YCuGeS3 (P21/m)

YCuGeS3 was modelled from YCuSnS3 (P21/m) by replacing Sn by Ge.

Structure relaxed by HSE06 in our DFT code. Also run on that structure: MS2 (GPAW). Relaxed separately: r2SCAN (our DFT code) and the machine-learned potential PET-MAD-S 1.6.

Computing times, on virtual CPUs of a shared AMD EPYC server
Method | k-points | One run
HSE06 (our DFT code) | 7×3×4 | 58 s on 4 CPUs
HSE06 (VASP) | 4×2×3 | not given
r2SCAN (our DFT code) | 7×3×4 | 72 s on 1 CPU
MS2 (GPAW) | 7×3×4 | not given
DD-PBE0+SOC (our DFT code) | 4×2×2 | 2.8 min on 4 CPUs
PET-MAD-S 1.6 | n/a | under 1 s on 1 CPU
One run is the wall time to compute the 12-atom cell from scratch, at fixed geometry with those k-points, plus any analysis of its bands, orbitals and charges, which differs between methods. One run of DD-PBE0+SOC (our DFT code) leaves out the run for its permittivity. Semilocal runs correct the energies, forces and stresses of HSE06 (VASP) for a coarse k-mesh, and a single run's time leaves them out.

The formation energy's elemental references include the S8 molecule.

The crystal is monoclinic (P21/m). Its primitive cell in extended XYZ format, in Å:
12
Lattice="4.0551 0 0.0173 0 10.2461 0 -1.953 0 6.1248" pbc="T T T"
S -0.041 7.685 1.096
S 2.143 2.562 5.046
S 0.086 5.881 4.467
S 2.017 4.365 1.675
S 2.017 0.758 1.675
S 0.086 9.488 4.467
Cu -0.025 7.685 5.966
Cu 2.128 2.562 0.177
Y 0 5.123 0
Y 0 0 0
Ge 1.186 7.685 3.244
Ge 0.916 2.562 2.899

Ge has 3 S at 2.44 to 2.47 Å.

Property | Method and value
Band gap (eV) | HSE06 gives 1.90, r2SCAN gives 1.29, MS2 gives 1.25
Formation energy (eV/atom) | HSE06 gives −1.112, r2SCAN gives −1.140, PET-MAD-S 1.6 gives −1.150
Volume per atom (Å³) | HSE06 gives 21.24, r2SCAN gives 21.12, PET-MAD-S 1.6 gives 21.14
Bulk modulus (GPa) | PET-MAD-S 1.6 gives 45
Harmonic-mean electron mass (m_e) | r2SCAN gives 0.950
Harmonic-mean hole mass (m_e) | r2SCAN gives 1.15
Shear modulus (GPa) | PET-MAD-S 1.6 gives 24
Debye temperature from elasticity (K) | PET-MAD-S 1.6 gives 289
Highest TO phonon at Γ (cm⁻¹) | PET-MAD-S 1.6 gives 310

In HSE06 the gap is indirect; the valence edge is mainly S p and Cu d.

At 0 K, PBEsol in our DFT code finds no imaginary vibration at the zone centre.